Relaxed structures: Pb3ZrTi2O9

In Pb3ZrTi2O9, every Zr atom was replaced by Sn or Hf. Each began in the structure of Pb3ZrTi2O9, and the atoms and the lattice relaxed within its symmetry.

Pb3ZrTi2O9 (Cm), relaxed in r2SCAN:
{"group": "Cm", "cell": {"a": 10.278, "b": 5.603, "c": 7.036, "beta": 94.17}, "sites": [["O", "2a", 0.0038, 0.5, 0.0009], ["O", "2a", 0.157, 0, 0.3382], ["O", "2a", 0.3351, 0.5, 0.6433], ["O", "4b", 0.074, 0.2447, 0.6636], ["O", "4b", 0.2505, 0.2377, 0.0078], ["O", "4b", 0.4123, 0.2473, 0.3303], ["Pb", "2a", 0.0505, 0, 0.9782], ["Pb", "2a", 0.216, 0.5, 0.3045], ["Pb", "2a", 0.3736, 0, 0.6127], ["Ti", "2a", 0.0215, 0, 0.4802], ["Ti", "2a", 0.3671, 0, 0.1395], ["Zr", "2a", 0.192, 0.5, 0.8088]]}

Pb3SnTi2O9 (Cm), relaxed in LDA:
{"group": "Cm", "cell": {"a": 9.797, "b": 5.554, "c": 6.842, "beta": 90.99}, "sites": [["O", "2a", 0.0026, 0.5, 0.9864], ["O", "2a", 0.1716, 0, 0.3297], ["O", "2a", 0.3387, 0.5, 0.6358], ["O", "4b", 0.0787, 0.2475, 0.6582], ["O", "4b", 0.2486, 0.239, 0.0042], ["O", "4b", 0.42, 0.25, 0.3221], ["Pb", "2a", 0.0401, 0, 0.9901], ["Pb", "2a", 0.2099, 0.5, 0.3186], ["Pb", "2a", 0.3676, 0, 0.6283], ["Sn", "2a", 0.1837, 0.5, 0.8192], ["Ti", "2a", 0.0225, 0, 0.484], ["Ti", "2a", 0.359, 0, 0.1487]]}

Pb3SnTi2O9 (Cm), relaxed in r2SCAN:
{"group": "Cm", "cell": {"a": 10.066, "b": 5.601, "c": 6.95, "beta": 92.52}, "sites": [["O", "2a", 0.0052, 0.5, 0.9915], ["O", "2a", 0.1647, 0, 0.3367], ["O", "2a", 0.3348, 0.5, 0.6387], ["O", "4b", 0.0763, 0.2469, 0.6635], ["O", "4b", 0.2493, 0.239, 0.0037], ["O", "4b", 0.4167, 0.2478, 0.325], ["Pb", "2a", 0.0448, 0, 0.9798], ["Pb", "2a", 0.2145, 0.5, 0.317], ["Pb", "2a", 0.3691, 0, 0.6206], ["Sn", "2a", 0.1853, 0.5, 0.8173], ["Ti", "2a", 0.0229, 0, 0.4826], ["Ti", "2a", 0.3644, 0, 0.1412]]}

Pb3HfTi2O9 (Cm), relaxed in LDA (doubtful):
{"group": "Cm", "cell": {"a": 9.866, "b": 5.563, "c": 6.874, "beta": 91.23}, "sites": [["Hf", "2a", 0.1876, 0.5, 0.8166], ["O", "2a", 0.0027, 0.5, 0.9902], ["O", "2a", 0.1661, 0, 0.3254], ["O", "2a", 0.3402, 0.5, 0.6383], ["O", "4b", 0.0782, 0.2484, 0.6551], ["O", "4b", 0.2501, 0.2383, 0.0029], ["O", "4b", 0.4158, 0.2503, 0.3239], ["Pb", "2a", 0.0429, 0, 0.0009], ["Pb", "2a", 0.2108, 0.5, 0.3159], ["Pb", "2a", 0.3705, 0, 0.6245], ["Ti", "2a", 0.0215, 0, 0.4867], ["Ti", "2a", 0.3598, 0, 0.1473]]}

Pb3HfTi2O9 (Cm), relaxed in r2SCAN:
{"group": "Cm", "cell": {"a": 10.147, "b": 5.62, "c": 6.988, "beta": 92.55}, "sites": [["Hf", "2a", 0.1895, 0.5, 0.8132], ["O", "2a", 0.005, 0.5, 0.9956], ["O", "2a", 0.1569, 0, 0.3302], ["O", "2a", 0.3366, 0.5, 0.6408], ["O", "4b", 0.0765, 0.2484, 0.658], ["O", "4b", 0.2506, 0.2379, 0.0029], ["O", "4b", 0.4119, 0.2475, 0.3262], ["Pb", "2a", 0.0496, 0, 0.9986], ["Pb", "2a", 0.2154, 0.5, 0.3125], ["Pb", "2a", 0.3728, 0, 0.616], ["Ti", "2a", 0.0213, 0, 0.4882], ["Ti", "2a", 0.365, 0, 0.1405]]}
